Relaxed structures: V2O3

Biaxial strain was applied to V2O3 in the (11-20) plane. Positive strain is tensile. The atoms and the rest of the lattice relaxed, so that the only stress is the imposed one.

V2O3 (R-3c), spin-polarized, relaxed in MS-B86bl (VASP):
{"group": "R-3c", "cell": {"a": 5.03, "c": 14.093}, "sites": [["O", "18e", 0, 0.3099, 0.75], ["V", "12c", 0, 0, 0.1524]]}

V2O3 (R-3c), spin-polarized, relaxed in r2SCAN+rVV10 (VASP):
{"group": "R-3c", "cell": {"a": 4.97, "c": 14.0}, "sites": [["O", "18e", 0, 0.3119, 0.75], ["V", "12c", 0, 0, 0.1526]]}

V2O3 (R-3c), -1% biaxial strain in the (11-20) plane, spin-polarized, relaxed in r2SCAN (VASP):
{"group": "C2/c", "cell": {"a": 8.542, "b": 5.055, "c": 5.438, "beta": 121.57}, "sites": [["O", "4e", 0, 0.0607, 0.75], ["O", "8f", 0.1554, 0.4057, 0.2469], ["V", "8f", 0.0995, 0.25, 0.5431]]}

V2O3 (R-3c), -1% biaxial strain in the (11-20) plane, spin-polarized, relaxed in MS-B86bl (VASP):
{"group": "C2/c", "cell": {"a": 8.631, "b": 5.096, "c": 5.462, "beta": 121.78}, "sites": [["O", "4e", 0, 0.0581, 0.75], ["O", "8f", 0.1545, 0.405, 0.2481], ["V", "8f", 0.0988, 0.2501, 0.5448]]}

V2O3 (R-3c), -0.5% biaxial strain in the (11-20) plane, spin-polarized, relaxed in r2SCAN (VASP):
{"group": "C2/c", "cell": {"a": 8.585, "b": 5.022, "c": 5.466, "beta": 121.57}, "sites": [["O", "4e", 0, 0.0613, 0.75], ["O", "8f", 0.1554, 0.4054, 0.2479], ["V", "8f", 0.0989, 0.2498, 0.5428]]}

V2O3 (R-3c), -0.5% biaxial strain in the (11-20) plane, spin-polarized, relaxed in PBEsol (VASP) (doubtful):
{"group": "C2/c", "cell": {"a": 8.239, "b": 4.805, "c": 5.464, "beta": 120.17}, "sites": [["O", "4e", 0, 0.0747, 0.75], ["O", "8f", 0.1629, 0.4138, 0.2495], ["V", "8f", 0.09, 0.25, 0.5196]]}

V2O3 (R-3c), -0.5% biaxial strain in the (11-20) plane, spin-polarized, relaxed in MS-B86bl (VASP):
{"group": "C2/c", "cell": {"a": 8.674, "b": 5.064, "c": 5.49, "beta": 121.78}, "sites": [["O", "4e", 0, 0.0589, 0.75], ["O", "8f", 0.1545, 0.4049, 0.2489], ["V", "8f", 0.0985, 0.2499, 0.5442]]}

V2O3 (R-3c), +0.5% biaxial strain in the (11-20) plane, spin-polarized, relaxed in r2SCAN (VASP):
{"group": "C2/c", "cell": {"a": 8.671, "b": 4.943, "c": 5.521, "beta": 121.57}, "sites": [["O", "4e", 0, 0.062, 0.75], ["O", "8f", 0.1565, 0.4063, 0.2524], ["V", "8f", 0.096, 0.2505, 0.5416]]}

V2O3 (R-3c), +0.5% biaxial strain in the (11-20) plane, spin-polarized, relaxed in PBEsol (VASP) (doubtful):
{"group": "C2/c", "cell": {"a": 8.322, "b": 4.757, "c": 5.519, "beta": 120.17}, "sites": [["O", "4e", 0, 0.0766, 0.75], ["O", "8f", 0.1627, 0.4119, 0.2505], ["V", "8f", 0.0896, 0.2501, 0.5192]]}

V2O3 (R-3c), +0.5% biaxial strain in the (11-20) plane, spin-polarized, relaxed in MS-B86bl (VASP):
{"group": "C2/c", "cell": {"a": 8.762, "b": 5.003, "c": 5.545, "beta": 121.78}, "sites": [["O", "4e", 0, 0.0604, 0.75], ["O", "8f", 0.1552, 0.4049, 0.2511], ["V", "8f", 0.0972, 0.2501, 0.5423]]}

V2O3 (R-3c), +1% biaxial strain in the (11-20) plane, spin-polarized, relaxed in r2SCAN (VASP):
{"group": "C2/c", "cell": {"a": 8.714, "b": 4.909, "c": 5.548, "beta": 121.57}, "sites": [["O", "4e", 0, 0.4375, 0.75], ["O", "8f", 0.1573, 0.0932, 0.2545], ["V", "8f", 0.0949, 0.249, 0.5407]]}

V2O3 (R-3c), +1% biaxial strain in the (11-20) plane, spin-polarized, relaxed in LDA (GPAW) (doubtful):
{"group": "C2/c", "cell": {"a": 8.246, "b": 4.663, "c": 5.507, "beta": 119.94}, "sites": [["O", "4e", 0, 0.4204, 0.75], ["O", "8f", 0.1635, 0.0887, 0.2512], ["V", "8f", 0.089, 0.2501, 0.5187]]}

V2O3 (R-3c), +1% biaxial strain in the (11-20) plane, spin-polarized, relaxed in MS-B86bl (VASP):
{"group": "C2/c", "cell": {"a": 8.805, "b": 4.975, "c": 5.572, "beta": 121.78}, "sites": [["O", "4e", 0, 0.061, 0.75], ["O", "8f", 0.1555, 0.4048, 0.2523], ["V", "8f", 0.0967, 0.2503, 0.5415]]}

V2O3 (R-3c), +1% biaxial strain in the (11-20) plane, spin-polarized, relaxed in r2SCAN+rVV10 (VASP):
{"group": "C2/c", "cell": {"a": 8.693, "b": 4.892, "c": 5.534, "beta": 121.58}, "sites": [["O", "4e", 0, 0.4371, 0.75], ["O", "8f", 0.1578, 0.0928, 0.2552], ["V", "8f", 0.0944, 0.2489, 0.5401]]}

V2O3 (R-3c), +1% biaxial strain in the (11-20) plane, other dimensions held, spin-polarized, relaxed in r2SCAN (VASP):
{"group": "C2/c", "cell": {"a": 8.714, "b": 4.981, "c": 5.548, "beta": 121.57}, "sites": [["O", "4e", 0, 0.439, 0.75], ["O", "8f", 0.1559, 0.0941, 0.2518], ["V", "8f", 0.0965, 0.2496, 0.5421]]}

V2O3 (R-3c), +1% biaxial strain in the (11-20) plane, other dimensions held, spin-polarized, relaxed in PBEsol (VASP) (doubtful):
{"group": "C2/c", "cell": {"a": 8.363, "b": 4.781, "c": 5.547, "beta": 120.17}, "sites": [["O", "4e", 0, 0.0757, 0.75], ["O", "8f", 0.1623, 0.4115, 0.2505], ["V", "8f", 0.0897, 0.2501, 0.5195]]}

V2O3 (R-3c), +1% biaxial strain in the (11-20) plane, other dimensions held, spin-polarized, relaxed in MS-B86bl (VASP):
{"group": "C2/c", "cell": {"a": 8.805, "b": 5.033, "c": 5.572, "beta": 121.78}, "sites": [["O", "4e", 0, 0.4404, 0.75], ["O", "8f", 0.1547, 0.0954, 0.2509], ["V", "8f", 0.0973, 0.2498, 0.5429]]}
